Computed properties of LiCuIBr (P3m1)

LiCuIBr was built from LiCuClBr (P3m1; itself made from CuCl by substitution) by replacing Cl by I.

VASP relaxed the cell in PBEsol, with PBE PAW potentials (Li_sv, Cu, Br, I), a 520 eV cutoff, Gaussian smearing of 0.02 eV. That geometry also served for G0W0@PBE (ABINIT). A copy was also relaxed with PBE+U+SOC (our DFT code; an effective U of 5 eV on Cu d (orthogonalised atomic orbitals)).

Computing times, on virtual CPUs of a shared Intel Xeon (Granite Rapids) server
Method | k-points | One run
PBEsol (VASP) | 9×9×5 | not given
PBE+U+SOC (our DFT code) | 9×9×5 | 2.3 min on 1 CPU
r2SCAN (our DFT code) | 9×9×5 | 30 s on 1 CPU
HSE06 (our DFT code) | 5×5×3 | 2 min on 1 CPU
G0W0@PBE (ABINIT) | 4×4×2 | not given
One run is the wall time to compute the 4-atom cell from scratch, at fixed geometry with those k-points, plus any analysis of its bands, orbitals and charges, which differs between methods.

The G0W0@PBE gap is rough, as its k-mesh is coarse. The formation energy's elemental references include the Br2 molecule and the I2 molecule.

Property | Method and value
Band gap (eV) | PBEsol gives 1.74, G0W0@PBE gives 2.83, PBE+U+SOC gives 2.30
Formation energy (eV/atom) | PBEsol gives −0.938
Volume per atom (Å³) | PBEsol gives 25.82, PBE+U+SOC gives 27.81
Mean static permittivity | PBEsol gives 6.2
Bulk modulus (GPa) | PBE+U+SOC gives 24
Harmonic-mean electron mass (m_e) | PBEsol gives 0.215

In PBEsol the gap is direct; the valence edge is mainly Cu d and I p.

At 0 K, PBEsol finds no imaginary vibration at the zone centre.

The crystal is trigonal (P3m1). Its primitive cell in extended XYZ format, in Å:
4
Lattice="4.2047 0 0 -2.1023 3.6414 0 0 0 6.7459" pbc="T T T"
Li 0 0 6.088
I 0 0 3.279
Cu 2.102 1.214 2.449
Br 2.102 1.214 6.735

Li has 3 Br at 2.51 and 1 I at 2.81 Å; Cu has 1 Br at 2.46 and 3 I at 2.57 Å.